Relaxed structures: Nb2CS2

Shear strain was applied to Nb2CS2 between [1-100] and [0001]. The strain is the decrease of the right angle between them, in hundredths of a radian. Only the atoms relaxed in the strained cells.

Nb2CS2 (P-3m1), +0.75% shear strain between [1-100] and [0001], relaxed in r2SCAN+D3(BJ) (VASP):
{"group": "C2/m", "cell": {"a": 5.667, "b": 3.272, "c": 8.563, "beta": 90.43}, "sites": [["C", "2a", 0, 0, 0], ["Nb", "4i", 0.1681, 0.5, 0.1389], ["S", "4i", 0.1632, 0.5, 0.6723]]}

Nb2CS2 (P-3m1), +0.75% shear strain between [1-100] and [0001], relaxed in rev-vdW-DF2 (VASP):
{"group": "C2/m", "cell": {"a": 5.656, "b": 3.265, "c": 8.605, "beta": 90.43}, "sites": [["C", "2a", 0, 0, 0], ["Nb", "4i", 0.1681, 0.5, 0.1383], ["S", "4i", 0.1632, 0.5, 0.671]]}

Nb2CS2 (P-3m1), +1.5% shear strain between [1-100] and [0001], relaxed in r2SCAN+D3(BJ) (VASP):
{"group": "C2/m", "cell": {"a": 5.667, "b": 3.272, "c": 8.563, "beta": 90.86}, "sites": [["C", "2a", 0, 0, 0], ["Nb", "4i", 0.1695, 0.5, 0.1389], ["S", "4i", 0.1598, 0.5, 0.6723]]}

Nb2CS2 (P-3m1), +1.5% shear strain between [1-100] and [0001], relaxed in rev-vdW-DF2 (VASP):
{"group": "C2/m", "cell": {"a": 5.656, "b": 3.265, "c": 8.606, "beta": 90.86}, "sites": [["C", "2a", 0, 0, 0], ["Nb", "4i", 0.1696, 0.5, 0.1383], ["S", "4i", 0.1597, 0.5, 0.671]]}

Nb2CS2 (P-3m1), +2.25% shear strain between [1-100] and [0001], relaxed in r2SCAN+D3(BJ) (VASP):
{"group": "C2/m", "cell": {"a": 5.668, "b": 3.272, "c": 8.564, "beta": 91.29}, "sites": [["C", "2a", 0, 0, 0], ["Nb", "4i", 0.1709, 0.5, 0.1389], ["S", "4i", 0.1564, 0.5, 0.6723]]}

Nb2CS2 (P-3m1), +2.25% shear strain between [1-100] and [0001], relaxed in rev-vdW-DF2 (VASP):
{"group": "C2/m", "cell": {"a": 5.656, "b": 3.265, "c": 8.606, "beta": 91.29}, "sites": [["C", "2a", 0, 0, 0], ["Nb", "4i", 0.171, 0.5, 0.1383], ["S", "4i", 0.1562, 0.5, 0.6711]]}
